Relaxed structures: ZrSnS4

One point defect at a time was put into ZrSnS4: S vacancy (next to 3 Zr); S-on-Sn antisite; Zr interstitial. The perfect cell has 24 atoms. Its lattice was held, and the atoms relaxed.

ZrSnS4 (P-3m1), relaxed in PBE+D3(BJ) (GPAW):
{"group": "P-3m1", "cell": {"a": 3.646, "c": 11.471}, "sites": [["S", "2d", "1/3", "2/3", 0.3708], ["S", "2d", "1/3", "2/3", 0.8734], ["Sn", "1b", 0, 0, 0.5], ["Zr", "1a", 0, 0, 0]]}

ZrSnS4 (P-3m1), relaxed in LDA (CP2K):
{"group": "P-3m1", "cell": {"a": 3.609, "c": 11.26}, "sites": [["S", "2d", "1/3", "2/3", 0.128], ["S", "2d", "1/3", "2/3", 0.6304], ["Sn", "1b", 0, 0, 0.5], ["Zr", "1a", 0, 0, 0]]}

A neutral S vacancy (next to 3 Zr) in ZrSnS4 (P-3m1), 24-atom cell, spin-polarized, relaxed in PBE+D3(BJ) (GPAW):
{"group": "P3m1", "cell": {"a": 7.293, "c": 11.471}, "sites": [["S", "1a", 0, 0, 0.6303], ["S", "1c", "2/3", "1/3", 0.3718], ["S", "1c", "2/3", "1/3", 0.8684], ["S", "3d", 0.002, 0.501, 0.6293], ["S", "3d", 0.1648, 0.3295, 0.876], ["S", "3d", 0.1652, 0.3303, 0.3699], ["S", "3d", 0.5015, 0.003, 0.1277], ["Sn", "1b", "1/3", "2/3", 0.4978], ["Sn", "3d", 0.3332, 0.1666, 0.5009], ["Zr", "1b", "1/3", "2/3", 0.0002], ["Zr", "3d", 0.3437, 0.1719, 0.998]]}

A neutral S vacancy (next to 3 Zr) in ZrSnS4 (P-3m1), 24-atom cell, spin-polarized, relaxed in LDA (CP2K) (doubtful):
{"group": "P3m1", "cell": {"a": 7.217, "c": 11.26}, "sites": [["S", "1a", 0, 0, 0.6322], ["S", "1c", "2/3", "1/3", 0.3711], ["S", "1c", "2/3", "1/3", 0.8657], ["S", "3d", 0.0009, 0.5005, 0.6316], ["S", "3d", 0.1641, 0.3281, 0.8744], ["S", "3d", 0.1655, 0.3309, 0.3697], ["S", "3d", 0.5018, 0.0037, 0.1282], ["Sn", "1b", "1/3", "2/3", 0.4995], ["Sn", "3d", 0.3331, 0.1666, 0.5015], ["Zr", "1b", "1/3", "2/3", 0.0012], ["Zr", "3d", 0.3473, 0.1737, 0.9958]]}

A neutral S-on-Sn antisite in ZrSnS4 (P-3m1), 24-atom cell, relaxed in PBE+D3(BJ) (GPAW):
{"group": "P-3m1", "cell": {"a": 7.293, "c": 11.471}, "sites": [["S", "1b", 0, 0, 0.5], ["S", "2d", "1/3", "2/3", 0.3721], ["S", "2d", "1/3", "2/3", 0.8721], ["S", "6i", 0.16, 0.32, 0.6256], ["S", "6i", 0.1668, 0.3336, 0.1264], ["Sn", "3f", 0, 0.5, 0.5], ["Zr", "1a", 0, 0, 0], ["Zr", "3e", 0, 0.5, 0]]}

A neutral S-on-Sn antisite in ZrSnS4 (P-3m1), 24-atom cell, relaxed in LDA (CP2K):
{"group": "P-3m1", "cell": {"a": 7.217, "c": 11.26}, "sites": [["S", "1b", 0, 0, 0.5], ["S", "2d", "1/3", "2/3", 0.371], ["S", "2d", "1/3", "2/3", 0.8707], ["S", "6i", 0.1602, 0.3205, 0.6271], ["S", "6i", 0.1668, 0.3336, 0.1277], ["Sn", "3f", 0, 0.5, 0.5], ["Zr", "1a", 0, 0, 0], ["Zr", "3e", 0, 0.5, 0]]}

A neutral Zr interstitial in ZrSnS4 (P-3m1), 24-atom cell, relaxed in PBE+D3(BJ) (GPAW):
{"group": "P3m1", "cell": {"a": 7.293, "c": 11.471}, "sites": [["S", "1a", 0, 0, 0.3692], ["S", "1a", 0, 0, 0.8754], ["S", "1b", "1/3", "2/3", 0.124], ["S", "1b", "1/3", "2/3", 0.6279], ["S", "3d", 0.004, 0.502, 0.8664], ["S", "3d", 0.0344, 0.5172, 0.357], ["S", "3d", 0.321, 0.1605, 0.6366], ["S", "3d", 0.3387, 0.1693, 0.1271], ["Sn", "1c", "2/3", "1/3", 0.5311], ["Sn", "3d", 0.1648, 0.3297, 0.501], ["Zr", "1c", "2/3", "1/3", 0.2808], ["Zr", "1c", "2/3", "1/3", 0.9862], ["Zr", "3d", 0.1694, 0.3389, 0.9965]]}

A neutral Zr interstitial in ZrSnS4 (P-3m1), 24-atom cell, relaxed in LDA (CP2K):
{"group": "P3m1", "cell": {"a": 7.217, "c": 11.26}, "sites": [["S", "1a", 0, 0, 0.3692], ["S", "1a", 0, 0, 0.8732], ["S", "1b", "1/3", "2/3", 0.1247], ["S", "1b", "1/3", "2/3", 0.6301], ["S", "3d", 0.0039, 0.5019, 0.8641], ["S", "3d", 0.0358, 0.5179, 0.3565], ["S", "3d", 0.3217, 0.1608, 0.6385], ["S", "3d", 0.338, 0.169, 0.1275], ["Sn", "1c", "2/3", "1/3", 0.5324], ["Sn", "3d", 0.1648, 0.3296, 0.5021], ["Zr", "1c", "2/3", "1/3", 0.2808], ["Zr", "1c", "2/3", "1/3", 0.9859], ["Zr", "3d", 0.1695, 0.3391, 0.9955]]}
